Relaxed structures: CrCS

Biaxial strain was applied to CrCS in the (001) plane. Positive strain is tensile. Indices refer to the conventional cell of the ordered crystal (Pmn21). The atoms and the rest of the lattice relaxed, so that the only stress is the imposed one.

CrCS (Pmn21), relaxed in LDA (VASP):
{"group": "Pmn2_1", "cell": {"a": 2.875, "b": 5.176, "c": 4.262}, "sites": [["C", "2a", 0, 0.3193, 0.8252], ["Cr", "2a", 0, 0.6665, 0.013], ["S", "2a", 0, 0.1411, 0.1617]]}

CrCS (Pmn21), relaxed in SCAN (VASP):
{"group": "Pmn2_1", "cell": {"a": 2.918, "b": 5.426, "c": 4.257}, "sites": [["C", "2a", 0, 0.3266, 0.8277], ["Cr", "2a", 0, 0.6592, 0.0094], ["S", "2a", 0, 0.1524, 0.1629]]}

CrCS (Pmn21), -0.8% biaxial strain in the (001) plane, relaxed in PBEsol (ABINIT):
{"group": "Pmn2_1", "cell": {"a": 2.866, "b": 5.181, "c": 4.293}, "sites": [["C", "2a", 0, 0.3194, 0.825], ["Cr", "2a", 0, 0.6663, 0.0134], ["S", "2a", 0, 0.1413, 0.1616]]}

CrCS (Pmn21), -0.8% biaxial strain in the (001) plane, relaxed in LDA (VASP):
{"group": "Pmn2_1", "cell": {"a": 2.852, "b": 5.136, "c": 4.284}, "sites": [["C", "2a", 0, 0.3184, 0.8255], ["Cr", "2a", 0, 0.6675, 0.0136], ["S", "2a", 0, 0.1403, 0.1609]]}

CrCS (Pmn21), -0.8% biaxial strain in the (001) plane, relaxed in SCAN (VASP):
{"group": "Pmn2_1", "cell": {"a": 2.894, "b": 5.382, "c": 4.273}, "sites": [["C", "2a", 0, 0.3257, 0.8284], ["Cr", "2a", 0, 0.6617, 0.0099], ["S", "2a", 0, 0.1499, 0.1617]]}

CrCS (Pmn21), +0.8% biaxial strain in the (001) plane, relaxed in PBEsol (ABINIT):
{"group": "Pmn2_1", "cell": {"a": 2.913, "b": 5.265, "c": 4.254}, "sites": [["C", "2a", 0, 0.3211, 0.8244], ["Cr", "2a", 0, 0.6634, 0.0121], ["S", "2a", 0, 0.1439, 0.1635]]}

CrCS (Pmn21), +0.8% biaxial strain in the (001) plane, relaxed in LDA (VASP):
{"group": "Pmn2_1", "cell": {"a": 2.898, "b": 5.219, "c": 4.242}, "sites": [["C", "2a", 0, 0.3203, 0.825], ["Cr", "2a", 0, 0.6653, 0.0124], ["S", "2a", 0, 0.1422, 0.1626]]}

CrCS (Pmn21), +0.8% biaxial strain in the (001) plane, relaxed in SCAN (VASP):
{"group": "Pmn2_1", "cell": {"a": 2.941, "b": 5.469, "c": 4.24}, "sites": [["C", "2a", 0, 0.3274, 0.827], ["Cr", "2a", 0, 0.6569, 0.0088], ["S", "2a", 0, 0.1547, 0.1643]]}

CrCS (Pmn21), +1.6% biaxial strain in the (001) plane, relaxed in PBEsol (ABINIT):
{"group": "Pmn2_1", "cell": {"a": 2.936, "b": 5.307, "c": 4.236}, "sites": [["C", "2a", 0, 0.3222, 0.8239], ["Cr", "2a", 0, 0.6617, 0.0115], ["S", "2a", 0, 0.1455, 0.1645]]}

CrCS (Pmn21), +1.6% biaxial strain in the (001) plane, relaxed in LDA (VASP):
{"group": "Pmn2_1", "cell": {"a": 2.921, "b": 5.26, "c": 4.223}, "sites": [["C", "2a", 0, 0.3213, 0.8246], ["Cr", "2a", 0, 0.6637, 0.0119], ["S", "2a", 0, 0.1437, 0.1636]]}

CrCS (Pmn21), +1.6% biaxial strain in the (001) plane, relaxed in SCAN (VASP):
{"group": "Pmn2_1", "cell": {"a": 2.964, "b": 5.513, "c": 4.223}, "sites": [["C", "2a", 0, 0.3283, 0.8261], ["Cr", "2a", 0, 0.6546, 0.0083], ["S", "2a", 0, 0.157, 0.1656]]}

CrCS (Pmn21), +1.6% biaxial strain in the (001) plane, other dimensions held, relaxed in PBEsol (ABINIT):
{"group": "Pmn2_1", "cell": {"a": 2.936, "b": 5.307, "c": 4.273}, "sites": [["C", "2a", 0, 0.322, 0.8234], ["Cr", "2a", 0, 0.6612, 0.0126], ["S", "2a", 0, 0.1478, 0.164]]}

CrCS (Pmn21), +1.6% biaxial strain in the (001) plane, other dimensions held, relaxed in LDA (VASP):
{"group": "Pmn2_1", "cell": {"a": 2.921, "b": 5.26, "c": 4.263}, "sites": [["C", "2a", 0, 0.3212, 0.8241], ["Cr", "2a", 0, 0.6633, 0.013], ["S", "2a", 0, 0.1459, 0.1629]]}

CrCS (Pmn21), +1.6% biaxial strain in the (001) plane, other dimensions held, relaxed in SCAN (VASP):
{"group": "Pmn2_1", "cell": {"a": 2.964, "b": 5.513, "c": 4.257}, "sites": [["C", "2a", 0, 0.3283, 0.8257], ["Cr", "2a", 0, 0.6538, 0.0089], ["S", "2a", 0, 0.1591, 0.1654]]}
